Relaxed structures: SrMgTiPt2

Films of SrMgTiPt2 with (100) faces were cut to different thicknesses. Each has the bulk's composition, and bare surfaces. The in-plane lattice was held at the bulk's, and all atoms relaxed.

The (100) surface of SrMgTiPt2 (I-4m2), 4.3 Å film, relaxed in r2SCAN:
10
Lattice="11.4626 0 0 0 4.2929 0 0 0 15.1294" pbc="T T F"
Mg 8.966 0 6.084
Sr 5.489 2.146 6.244
Pt 10.255 2.146 6.817
Ti 2.597 0 6.864
Pt 1.35 2.146 7.254
Pt 7.081 0 7.876
Pt 4.524 0 8.312
Ti 8.329 2.146 8.266
Sr 11.22 0 8.886
Mg 3.234 2.146 9.045

The (100) surface of SrMgTiPt2 (I-4m2), 4.3 Å film, relaxed in PBEsol:
10
Lattice="11.3951 0 0 0 4.2593 0 0 0 15.1294" pbc="T T F"
Mg 8.908 0 6.031
Sr 5.43 2.13 6.294
Pt 10.215 2.13 6.783
Ti 2.591 0 6.92
Pt 1.345 2.13 7.285
Pt 7.042 0 7.844
Ti 8.288 2.13 8.209
Pt 4.517 0 8.346
Sr 11.128 0 8.836
Mg 3.21 2.13 9.098

The (100) surface of SrMgTiPt2 (I-4m2), 6.4 Å film, relaxed in r2SCAN:
15
Lattice="11.4626 0 0 0 4.2929 0 0 0 17.2588" pbc="T T F"
Mg 8.734 0 6.421
Pt 1.351 2.146 6.537
Ti 2.695 0 6.606
Pt 10.167 2.146 6.642
Sr 5.693 2.146 6.668
Pt 4.307 0 8.629
Pt 7.188 0 8.629
Sr 11.439 0 8.629
Mg 2.79 2.146 8.629
Ti 8.697 2.146 8.629
Sr 5.693 2.146 10.591
Pt 10.167 2.146 10.616
Ti 2.695 0 10.653
Pt 1.351 2.146 10.722
Mg 8.734 0 10.838

The (100) surface of SrMgTiPt2 (I-4m2), 6.4 Å film, relaxed in PBEsol:
15
Lattice="11.3951 0 0 0 4.2593 0 0 0 17.2588" pbc="T T F"
Mg 8.67 0 6.418
Pt 1.338 2.13 6.547
Ti 2.676 0 6.645
Sr 5.659 2.13 6.691
Pt 10.115 2.13 6.66
Pt 4.32 0 8.629
Pt 7.13 0 8.629
Sr 11.363 0 8.629
Mg 2.783 2.13 8.629
Ti 8.647 2.13 8.629
Ti 2.676 0 10.614
Sr 5.659 2.13 10.568
Pt 10.115 2.13 10.599
Pt 1.338 2.13 10.712
Mg 8.67 0 10.841

The (100) surface of SrMgTiPt2 (I-4m2), 8.5 Å film, relaxed in r2SCAN:
20
Lattice="11.4626 0 0 0 4.2929 0 0 0 19.3883" pbc="T T F"
Mg 8.812 0 6.339
Sr 5.622 2.146 6.518
Pt 1.387 2.146 6.627
Ti 2.714 0 6.673
Pt 10.219 2.146 6.695
Pt 7.093 0 8.387
Ti 8.6 2.146 8.533
Pt 4.35 0 8.563
Sr 11.451 0 8.716
Mg 2.795 2.146 8.771
Mg 8.527 0 10.618
Sr 5.72 2.146 10.672
Pt 10.081 2.146 10.825
Ti 2.869 0 10.855
Pt 1.362 2.146 11.002
Pt 4.488 0 12.694
Ti 8.445 2.146 12.715
Pt 7.119 0 12.761
Sr 11.353 0 12.871
Mg 3.081 2.146 13.049

The (100) surface of SrMgTiPt2 (I-4m2), 8.5 Å film, relaxed in PBEsol:
20
Lattice="11.3951 0 0 0 4.2593 0 0 0 19.3883" pbc="T T F"
Mg 8.755 0 6.337
Pt 1.386 2.13 6.643
Sr 5.576 2.13 6.567
Ti 2.706 0 6.712
Pt 10.176 2.13 6.719
Pt 7.034 0 8.378
Ti 8.543 2.13 8.527
Pt 4.337 0 8.589
Sr 11.383 0 8.706
Mg 2.775 2.13 8.796
Mg 8.473 0 10.592
Sr 5.686 2.13 10.682
Pt 10.035 2.13 10.799
Ti 2.846 0 10.861
Pt 1.337 2.13 11.01
Pt 4.478 0 12.67
Pt 7.083 0 12.745
Ti 8.403 2.13 12.677
Sr 11.274 0 12.821
Mg 3.058 2.13 13.052
